Relaxed structures: Sr6Mg11AlSb12

A second Al atom was put on Mg sites at different distances from the first, in Al-doped SrMg2Sb2. All runs used one cell of 30 atoms, in which the atoms and the lattice relaxed.

Sr6Mg11AlSb12 (P31m), spin-polarized, relaxed in PBEsol (VASP):
{"group": "P31m", "cell": {"a": 8.156, "c": 15.377}, "sites": [["Al", "1a", 0, 0, 0.8153], ["Mg", "1a", 0, 0, 0.3147], ["Mg", "2b", "1/3", "2/3", 0.3158], ["Mg", "2b", "1/3", "2/3", 0.8137], ["Mg", "3c", 0, 0.3326, 0.1855], ["Mg", "3c", 0, 0.3374, 0.6836], ["Sb", "1a", 0, 0, 0.1256], ["Sb", "1a", 0, 0, 0.6341], ["Sb", "2b", "1/3", "2/3", 0.127], ["Sb", "2b", "1/3", "2/3", 0.6263], ["Sb", "3c", 0, 0.3245, 0.8704], ["Sb", "3c", 0, 0.333, 0.374], ["Sr", "3c", 0, 0.6644, 0.0005], ["Sr", "3c", 0, 0.6676, 0.501]]}

Sr3Mg5AlSb6 (C2/m), close pair, spin-polarized, relaxed in PBEsol (VASP):
{"group": "C2/m", "cell": {"a": 8.195, "b": 14.079, "c": 15.231, "beta": 90.05}, "sites": [["Al", "4i", 0.1704, 0.5, 0.9325], ["Mg", "4i", 0.165, 0.5, 0.4352], ["Mg", "8j", 0.163, 0.1684, 0.9339], ["Mg", "8j", 0.1663, 0.1663, 0.4337], ["Sb", "4i", 0.1595, 0.5, 0.1132], ["Sb", "4i", 0.166, 0.5, 0.6262], ["Sb", "8j", 0.1669, 0.1665, 0.624], ["Sb", "8j", 0.1705, 0.1627, 0.1209], ["Sr", "4i", 0.0044, 0, 0.7515], ["Sr", "8j", 0.0021, 0.3325, 0.2482]]}

Sr3Mg5AlSb6 (P31m), middle pair, spin-polarized, relaxed in PBEsol (VASP):
{"group": "P31m", "cell": {"a": 8.164, "c": 15.231}, "sites": [["Al", "2b", "1/3", "2/3", 0.1837], ["Mg", "1a", 0, 0, 0.1858], ["Mg", "1a", 0, 0, 0.683], ["Mg", "2b", "1/3", "2/3", 0.6846], ["Mg", "3c", 0, 0.6658, 0.8155], ["Mg", "3c", 0, 0.671, 0.3177], ["Sb", "1a", 0, 0, 0.3742], ["Sb", "1a", 0, 0, 0.8732], ["Sb", "2b", "1/3", "2/3", 0.3654], ["Sb", "2b", "1/3", "2/3", 0.8752], ["Sb", "3c", 0, 0.6601, 0.1319], ["Sb", "3c", 0, 0.666, 0.6249], ["Sr", "3c", 0, 0.331, 0.0014], ["Sr", "3c", 0, 0.3343, 0.4973]]}

Sr3Mg5AlSb6 (C2/m), far pair, relaxed in PBEsol (VASP):
{"group": "C2/m", "cell": {"a": 8.172, "b": 14.137, "c": 15.24, "beta": 90.01}, "sites": [["Al", "4i", 0.1653, 0.5, 0.3159], ["Mg", "4i", 0.1701, 0.5, 0.8166], ["Mg", "8j", 0.1644, 0.1687, 0.8179], ["Mg", "8j", 0.1668, 0.1661, 0.3145], ["Sb", "4i", 0.1574, 0.5, 0.6278], ["Sb", "4i", 0.1666, 0.5, 0.1331], ["Sb", "8j", 0.1671, 0.1665, 0.1255], ["Sb", "8j", 0.1712, 0.1621, 0.6297], ["Sr", "2a", 0, 0, 0], ["Sr", "2c", 0, 0, 0.5], ["Sr", "4g", 0, 0.3344, 0], ["Sr", "4h", 0, 0.3301, 0.5]]}
